Magnetic moments of Eu3ScBi5 (Cmcm)

The starting structure is that of La3TiSb5 (P63/mcm), with La replaced by Eu, Sb replaced by Bi, and Ti replaced by Sc.

VASP relaxed the atoms and the lattice in PBE+U, with PBE PAW potentials (Sc_sv, Eu, Bi), a 520 eV cutoff, Gaussian smearing of 0.1 eV, U = 6 eV on Eu f and 3×3×4 k-points along the computed cell's own vectors. The spins are collinear and spin–orbit coupling is left out, so no moment has an orbital part. An atom's moment is the part within a sphere round it, so the atoms' moments needn't add up to the cell's. In a test, a search of spin orders like the one below ended with antiparallel spins for three in four known antiferromagnets, and with parallel ones for seven in eight ferromagnets.

Computing times, on virtual CPUs of a shared server
Method | k-points | Work | Runs | Total CPU time
PBE+U (VASP) | 3×3×4 | 1 cell of 18 atoms, relaxed | 6 | 23 h
A total includes any relaxation, mostly from another method's geometry, and further runs for band edges, spin states, other properties or references, whose cells and meshes can differ.

The relaxed crystal lies within 0.1 Å of the higher symmetry P63/mcm. In a test of crystals so near a higher symmetry, about one in twenty had stopped over 1 meV per atom short of its minimum. The PBE+U formation energy is against the pure elements, each relaxed by the same method, and has no fitted corrections. In a test on known compounds, such values lay typically 0.05 eV per atom from measured enthalpies, and over 0.18 in one case of ten. It doesn't show whether the crystal is stable against other compounds.

The crystal is orthorhombic, Cmcm (No. 63), with a = 17.136 Å, b = 9.915 Å, c = 6.718 Å. These and the sites are of the conventional cell, and the computed one has 18 atoms.

Element | Site | Position | Spin moment in PBE+U (μB)
Sc | 4a | 0, 0, 0 | −0.02
Eu | 8g | 0.1949, 0.1947, 1/4 | 6.74
Eu | 4c | 0, 0.6108, 1/4 | −6.74
Bi | 8e | 0.3334, 0, 0 | −0.01
Bi | 8g | 0.3700, 0.3703, 1/4 | −0.02
Bi | 4c | 0, 0.2600, 1/4 | 0.04

Property | Method and value
Net spin moment of the 18-atom cell | PBE+U gives 14.07 μB
Formation energy | PBE+U gives −0.660 eV/atom
Volume | PBE+U gives 31.70 Å³ per atom

In PBE+U the state given has antiparallel spins that don't cancel, and no gap or one of under 0.1 eV. Its spins started with sizes of 7 μB on Eu. The crystal was first relaxed from a start with parallel spins, and two other patterns of signs were then tried at that geometry. The lower lay 7 meV per atom of Eu below the first state, so it was relaxed in its turn and is the one given. The first had parallel spins, with a net moment of 42.16 μB for this cell. So small a difference leaves the true order open. The relaxation kept the symmetry of the atoms and their starting spins. Any distortions of under 0.02 Å were then averaged out. The crystal started in the space group P63/mcm and ended in Cmcm. That change may belong to this one state at 0 K, and need not be seen in a sample.